Relaxed structures: K2CO3

A uniaxial stress strained K2CO3 along [010]. Positive strain is tensile. The atoms and the rest of the lattice relaxed, so that the only stress is the imposed one.

K2CO3 (C2/c), relaxed in r2SCAN (VASP):
{"group": "C2/c", "cell": {"a": 5.597, "b": 10.052, "c": 6.74, "beta": 100.99}, "sites": [["C", "4e", 0, 0.3319, 0.75], ["K", "4a", 0, 0, 0], ["K", "4e", 0, 0.3344, 0.25], ["O", "4e", 0, 0.2029, 0.75], ["O", "8f", 0.1718, 0.396, 0.6863]]}

K2CO3 (C2/c), +0.5% uniaxial strain along [010], relaxed in r2SCAN (VASP):
{"group": "C2/c", "cell": {"a": 5.59, "b": 10.102, "c": 6.725, "beta": 101.06}, "sites": [["C", "4e", 0, 0.3315, 0.75], ["K", "4a", 0, 0, 0], ["K", "4e", 0, 0.3342, 0.25], ["O", "4e", 0, 0.2031, 0.75], ["O", "8f", 0.1719, 0.3953, 0.686]]}

K2CO3 (C2/c), +0.5% uniaxial strain along [010], relaxed in PBE (VASP):
{"group": "C2/c", "cell": {"a": 5.685, "b": 10.17, "c": 6.968, "beta": 99.54}, "sites": [["C", "4e", 0, 0.3312, 0.75], ["K", "4a", 0, 0, 0], ["K", "4e", 0, 0.3349, 0.25], ["O", "4e", 0, 0.2027, 0.75], ["O", "8f", 0.1763, 0.3951, 0.6945]]}

K2CO3 (C2/c), +1% uniaxial strain along [010], relaxed in r2SCAN (VASP):
{"group": "C2/c", "cell": {"a": 5.581, "b": 10.152, "c": 6.712, "beta": 101.13}, "sites": [["C", "4e", 0, 0.3311, 0.75], ["K", "4a", 0, 0, 0], ["K", "4e", 0, 0.3339, 0.25], ["O", "4e", 0, 0.2032, 0.75], ["O", "8f", 0.1719, 0.3946, 0.6858]]}

K2CO3 (C2/c), +1% uniaxial strain along [010], relaxed in PBE (VASP):
{"group": "C2/c", "cell": {"a": 5.675, "b": 10.22, "c": 6.951, "beta": 99.66}, "sites": [["C", "4e", 0, 0.3307, 0.75], ["K", "4a", 0, 0, 0], ["K", "4e", 0, 0.3346, 0.25], ["O", "4e", 0, 0.2029, 0.75], ["O", "8f", 0.1761, 0.3943, 0.6938]]}

K2CO3 (C2/c), +1.5% uniaxial strain along [010], relaxed in r2SCAN (VASP):
{"group": "C2/c", "cell": {"a": 5.573, "b": 10.203, "c": 6.698, "beta": 101.21}, "sites": [["C", "4e", 0, 0.3306, 0.75], ["K", "4a", 0, 0, 0], ["K", "4e", 0, 0.3336, 0.25], ["O", "4e", 0, 0.2034, 0.75], ["O", "8f", 0.172, 0.3939, 0.6855]]}

K2CO3 (C2/c), +1.5% uniaxial strain along [010], relaxed in PBE (VASP):
{"group": "C2/c", "cell": {"a": 5.666, "b": 10.271, "c": 6.934, "beta": 99.77}, "sites": [["C", "4e", 0, 0.3303, 0.75], ["K", "4a", 0, 0, 0], ["K", "4e", 0, 0.3342, 0.25], ["O", "4e", 0, 0.2031, 0.75], ["O", "8f", 0.1759, 0.3937, 0.6932]]}

K2CO3 (C2/c), +1.5% uniaxial strain along [010], other dimensions held, relaxed in r2SCAN (VASP):
{"group": "C2/c", "cell": {"a": 5.598, "b": 10.203, "c": 6.739, "beta": 100.99}, "sites": [["C", "4e", 0, 0.3307, 0.75], ["K", "4a", 0, 0, 0], ["K", "4e", 0, 0.3339, 0.25], ["O", "4e", 0, 0.2034, 0.75], ["O", "8f", 0.1722, 0.394, 0.6869]]}

K2CO3 (C2/c), +1.5% uniaxial strain along [010], other dimensions held, relaxed in PBE (VASP):
{"group": "C2/c", "cell": {"a": 5.693, "b": 10.271, "c": 6.986, "beta": 99.42}, "sites": [["C", "4e", 0, 0.3306, 0.75], ["K", "4a", 0, 0, 0], ["K", "4e", 0, 0.3344, 0.25], ["O", "4e", 0, 0.2033, 0.75], ["O", "8f", 0.1769, 0.3939, 0.6958]]}
